Relaxed structures: Ga2Al2P3As

The amount of Pb in strained Ga2Al2P3As was varied, by putting it in place of one Ga atom (next to 2 As and 2 P) in cells of 32 and 16 atoms. In each cell the atoms and the lattice normal to the strained plane relaxed.

Ga2Al2P3As (Pm), under +3.6% of biaxial strain in the (100) plane ({0001} on the underlying hexagonal axes), relaxed in PBEsol (VASP):
{"group": "Pm", "cell": {"a": 6.668, "b": 4.038, "c": 6.986, "beta": 110.4}, "sites": [["Al", "1a", 0.5044, 0, 0.501], ["Al", "1b", 0.5119, 0.5, 0.0042], ["As", "1b", 0.1219, 0.5, 0.874], ["Ga", "1a", 0.9986, 0, 0.0058], ["Ga", "1b", 0.0002, 0.5, 0.494], ["P", "1a", 0.1221, 0, 0.374], ["P", "1a", 0.6203, 0, 0.8735], ["P", "1b", 0.6206, 0.5, 0.3734]]}

Pb substituting for Ga (next to 2 As and 2 P) in Ga2Al2P3As (Pm), under +3.6% of biaxial strain in the (100) plane ({0001} on the underlying hexagonal axes), 12.5% Pb, relaxed in PBEsol (VASP):
32
Lattice="-8.0759 0 0 -4.0379 4.6656 6.3024 0 9.3071 -6.2965" pbc="T T T"
Pb -8.076 9.296 -6.178
Al -4.038 4.645 -3.13
Al -8.076 4.661 -3.137
Al -4.038 11.624 -3.147
Al -6.022 8.124 -3.044
Al -2.054 8.124 -3.044
P -8.076 6.99 -2.414
P -6.062 10.469 -2.408
P -2.014 10.469 -2.408
P -4.038 6.959 -2.319
Ga -4.038 0.116 -0.048
Ga -6.029 3.519 -0.006
Ga -2.047 3.519 -0.006
Ga -8.076 6.99 -0.041
Ga -4.038 7.058 0.032
Ga -10.054 10.349 -0.026
Ga -6.098 10.349 -0.026
P -4.038 2.358 0.761
P -8.076 2.595 0.834
As -6.049 5.859 0.769
As -2.027 5.859 0.769
P -8.076 9.229 0.765
P -4.038 9.338 0.766
As -9.83 12.651 0.836
As -6.322 12.651 0.836
Al -8.076 2.372 3.2
Al -10.085 5.849 3.205
Al -6.067 5.849 3.205
P -4.038 4.663 3.752
P -8.076 4.693 3.916
P -10.098 8.168 3.915
P -6.054 8.168 3.915

Pb substituting for Ga (next to 2 As and 2 P) in Ga2Al2P3As (Pm), under +3.6% of biaxial strain in the (100) plane ({0001} on the underlying hexagonal axes), 25% Pb, relaxed in PBEsol (VASP):
16
Lattice="4.0379 2.3166 -6.3384 -4.0379 2.3166 -6.3384 0 4.6698 6.3459" pbc="T T T"
Pb 0 4.642 -12.51
Al -2.039 3.474 -9.419
Al 2.039 3.474 -9.419
Ga 0 2.415 -6.42
Ga -2.009 5.744 -6.391
Ga 2.009 5.744 -6.391
P 0 4.661 -5.582
Al 0 4.65 -3.164
P -2.021 3.494 -2.435
P 2.021 3.494 -2.435
P 0 6.99 -2.442
P 0 2.553 0.834
As -1.785 5.694 0.843
As 1.785 5.694 0.843
Al 0 2.364 3.203
P 0 4.667 3.892
